CsMnRuO6 (P-31m)

This crystal was built from CsMnOsO6 (P312) by rearranging the Mn and Os atoms into a pattern of space group P-31m, then replacing Os by Ru. Under r2SCAN, the cell relaxed in another spin state than its last run found. The relaxed state has a net moment of 4.8 μB per cell, against 4.1, and lies 0.032 eV per cell higher. The last r2SCAN run on this cell left a force of 0.12 eV/Å, so it isn't at rest in the electronic state that this run found.

We optimised the atoms and lattice with plane-wave r2SCAN in VASP, keeping the symmetry. We then ran the hybrid HSE06 (VASP) on the result.

Computing times, on virtual CPUs of a shared Intel Xeon server
Method | k-points | One run
r2SCAN (VASP) | 7×7×3 | not given
HSE06 (VASP) | 4×4×2 | not given
PBEsol+DMFT (w2dynamics) | 8×8×2 | 27 min on 8 CPUs
One run is the wall time to compute the 18-atom cell from scratch, at fixed geometry with those k-points, plus any analysis of its bands, orbitals and charges, which differs between methods. DMFT's k-points and times are for primitive cells, which can have fewer atoms, and one run covers its bands and all the iterations of its loop.

r2SCAN tends to overstate a metal's moments. The formation energy's elemental references include antiferromagnetic fcc Mn. The density of states is a broadened average over interpolated bands, and can be 20% or more from the value at the Fermi level itself. Bulk CsMnRuO6 was computed with parallel spins. At its relaxed geometry under PBEsol, one antiparallel start ends about 55 meV per magnetic atom higher, and no other order was tried. That test may not hold for r2SCAN, which finds much larger moments.

The crystal is trigonal (P-31m). Its primitive cell in POSCAR format:
CsMnRuO6
1.0
5.1045 0 0
-2.5523 4.4207 0
0 0 13.044
O Mn Ru Cs
12 2 2 2
Direct
0.4332 0.9993 0.3326
0.3873 0.9993 0.8302
0.9997 0.4328 0.3326
0.9997 0.3869 0.8302
0.5662 0.5658 0.3326
0.6121 0.6117 0.8302
0.9997 0.5658 0.1674
0.9997 0.6117 0.6698
0.5662 0.9993 0.1674
0.6121 0.9993 0.6698
0.4332 0.4328 0.1674
0.3873 0.3869 0.6698
0.333 0.666 0.25
0.6663 0.3327 0.25
0.333 0.666 0.75
0.6663 0.3327 0.75
0.9997 0.9993 0.0155
0.9997 0.9993 0.4845

Property | Method and value
Formation energy (eV/atom) | r2SCAN gives −1.352
Spin moment per atom (μB) | r2SCAN gives 0.23, HSE06 gives 0.17
Volume per atom (Å³) | r2SCAN gives 16.35
Density of states within 0.4 eV of E_F (states/eV per atom) | r2SCAN gives 0.38

It has no band gap in r2SCAN, and the states at the Fermi level are mainly Ru d and O p. With 10×10×4 k-points in place of 7×7×3, r2SCAN gives a spin moment per atom of 0.27 μB. Dynamical mean-field theory (PBEsol+DMFT in w2dynamics; U = 6.8 eV and J = 0.76 eV on Mn d; U = 4.8 eV and J = 0.62 eV on Ru d; a static U of 8 eV on O p) describes the paramagnet at 600 K. Such results depend on U and J, and some true Mott insulators stay metals. The paramagnet is a bad metal, in which d electrons of Mn scatter too strongly to form quasiparticles, so it has no mass enhancement. It has unscreened d moments of up to 1.6 μB.

At 0 K, the machine-learned potential PET-OMat-S finds a vibration that is very soft or unstable.